Relaxed structures: SnGe2SSe2

One point defect at a time was put into SnGe2SSe2: Sn-on-S antisite (next to 3 Ge and 3 Sn); Sn vacancy (next to 6 Se); Se-on-Sn antisite (next to 3 S and 3 Se). The perfect cell has 36 atoms. Its lattice was held, and the atoms relaxed.

SnGe2SSe2 (P3m1), relaxed in PBEsol (GPAW) (doubtful: it relaxed to a cell whose proportions differ from the given one's by over 8%):
{"group": "P3m1", "cell": {"a": 3.951, "c": 19.763}, "sites": [["Ge", "1a", 0, 0, 0.004], ["Ge", "1a", 0, 0, 0.4902], ["Ge", "1c", "2/3", "1/3", 0.3415], ["Ge", "1c", "2/3", "1/3", 0.842], ["S", "1a", 0, 0, 0.2581], ["S", "1b", "1/3", "2/3", 0.4073], ["Se", "1a", 0, 0, 0.7534], ["Se", "1b", "1/3", "2/3", 0.9154], ["Se", "1c", "2/3", "1/3", 0.0778], ["Se", "1c", "2/3", "1/3", 0.5639], ["Sn", "1b", "1/3", "2/3", 0.1797], ["Sn", "1b", "1/3", "2/3", 0.6666]]}

A neutral Sn-on-S antisite (next to 3 Ge and 3 Sn) in SnGe2SSe2 (P3m1), 36-atom cell, relaxed in r2SCAN (VASP):
{"group": "P31m", "cell": {"a": 6.844, "c": 21.563}, "sites": [["Ge", "1a", 0, 0, 0.0064], ["Ge", "1a", 0, 0, 0.4952], ["Ge", "2b", "1/3", "2/3", 0.0047], ["Ge", "2b", "1/3", "2/3", 0.5047], ["Ge", "3c", 0, 0.2895, 0.3523], ["Ge", "3c", 0, 0.3326, 0.8448], ["S", "2b", "1/3", "2/3", 0.24], ["S", "3c", 0, 0.696, 0.4114], ["Se", "1a", 0, 0, 0.749], ["Se", "2b", "1/3", "2/3", 0.7475], ["Se", "3c", 0, 0.332, 0.0671], ["Se", "3c", 0, 0.3403, 0.5651], ["Se", "3c", 0, 0.666, 0.9071], ["Sn", "1a", 0, 0, 0.2552], ["Sn", "3c", 0, 0.652, 0.1787], ["Sn", "3c", 0, 0.6684, 0.6738]]}

A neutral Sn-on-S antisite (next to 3 Ge and 3 Sn) in SnGe2SSe2 (P3m1), 36-atom cell, relaxed in PBEsol (GPAW) (doubtful: it relaxed to a cell whose proportions differ from the given one's by over 8%):
{"group": "P31m", "cell": {"a": 6.844, "c": 19.763}, "sites": [["Ge", "1a", 0, 0, 0.0036], ["Ge", "1a", 0, 0, 0.4888], ["Ge", "2b", "1/3", "2/3", 0.001], ["Ge", "2b", "1/3", "2/3", 0.4931], ["Ge", "3c", 0, 0.3188, 0.3453], ["Ge", "3c", 0, 0.3337, 0.8401], ["S", "2b", "1/3", "2/3", 0.2569], ["S", "3c", 0, 0.6829, 0.4123], ["Se", "1a", 0, 0, 0.7539], ["Se", "2b", "1/3", "2/3", 0.7523], ["Se", "3c", 0, 0.3285, 0.0747], ["Se", "3c", 0, 0.3404, 0.5663], ["Se", "3c", 0, 0.6654, 0.9134], ["Sn", "1a", 0, 0, 0.2569], ["Sn", "3c", 0, 0.6469, 0.1785], ["Sn", "3c", 0, 0.669, 0.666]]}

A neutral Sn vacancy (next to 6 Se) in SnGe2SSe2 (P3m1), 36-atom cell, relaxed in r2SCAN (VASP):
{"group": "P31m", "cell": {"a": 6.844, "c": 21.563}, "sites": [["Ge", "3c", 0, 0.3211, 0.0036], ["Ge", "3c", 0, 0.335, 0.5042], ["Ge", "3c", 0, 0.6611, 0.8414], ["Ge", "3c", 0, 0.6662, 0.3475], ["S", "1a", 0, 0, 0.4], ["S", "2b", "1/3", "2/3", 0.4029], ["S", "3c", 0, 0.3326, 0.247], ["Se", "1a", 0, 0, 0.9131], ["Se", "2b", "1/3", "2/3", 0.905], ["Se", "3c", 0, 0.3411, 0.754], ["Se", "3c", 0, 0.6633, 0.5654], ["Se", "3c", 0, 0.6688, 0.0675], ["Sn", "1a", 0, 0, 0.1792], ["Sn", "2b", "1/3", "2/3", 0.1817], ["Sn", "2b", "1/3", "2/3", 0.6846]]}

A neutral Sn vacancy (next to 6 Se) in SnGe2SSe2 (P3m1), 36-atom cell, relaxed in PBEsol (GPAW) (doubtful: it relaxed to a cell whose proportions differ from the given one's by over 8%):
{"group": "P31m", "cell": {"a": 6.844, "c": 19.763}, "sites": [["Ge", "3c", 0, 0.3237, 0.9999], ["Ge", "3c", 0, 0.3437, 0.4944], ["Ge", "3c", 0, 0.6549, 0.8341], ["Ge", "3c", 0, 0.6731, 0.3414], ["S", "1a", 0, 0, 0.4068], ["S", "2b", "1/3", "2/3", 0.4114], ["S", "3c", 0, 0.3327, 0.2592], ["Se", "1a", 0, 0, 0.9195], ["Se", "2b", "1/3", "2/3", 0.9142], ["Se", "3c", 0, 0.3396, 0.7541], ["Se", "3c", 0, 0.6619, 0.5686], ["Se", "3c", 0, 0.6663, 0.0789], ["Sn", "1a", 0, 0, 0.1756], ["Sn", "2b", "1/3", "2/3", 0.1777], ["Sn", "2b", "1/3", "2/3", 0.6661]]}

A neutral Se-on-Sn antisite (next to 3 S and 3 Se) in SnGe2SSe2 (P3m1), 36-atom cell, relaxed in r2SCAN (VASP):
36
Lattice="5.9272 -3.4221 0 -5.9272 -3.4221 0 0 0 -21.5625" pbc="T T T"
Ge 0.174 -6.74 -21.436
Ge -1.998 -3.575 -21.39
Ge 1.829 -3.359 -21.389
Se 1.874 -5.759 -19.386
Se -0.04 -2.312 -19.319
Se 3.901 -2.296 -19.319
Ge -0.073 -4.586 -17.979
Ge 3.888 -4.595 -17.982
Ge 1.915 -1.188 -17.98
Se -1.993 -3.403 -15.993
Se 1.981 -3.443 -15.994
Se 5.888 -3.442 -15.919
Sn 1.932 -5.726 -14.317
Sn -0.04 -2.328 -14.345
Sn 3.889 -2.289 -14.345
Se 4.045 -4.506 -12.441
Se 0.056 -4.635 -12.319
Se -3.988 -4.474 -12.319
Ge 5.881 -3.447 -11.035
Ge 1.899 -3.589 -10.657
Ge -2.162 -3.401 -10.658
S 2.253 -5.541 -9.202
S -2.168 -5.382 -9.154
S 0.181 -2.604 -9.154
Ge -0.3 -4.519 -7.672
Ge 1.861 -1.417 -7.671
Ge 3.934 -4.57 -7.609
S 2.182 -3.407 -6.295
S -1.862 -3.246 -6.294
S 5.827 -3.476 -5.43
Sn 3.749 -2.516 -4.345
Sn -0.305 -2.336 -4.345
Se 3.085 -5.061 -3.319
Se -3.951 -4.559 -1.198
Se 0.001 -4.558 -1.199
Se 3.884 -4.599 -1.11
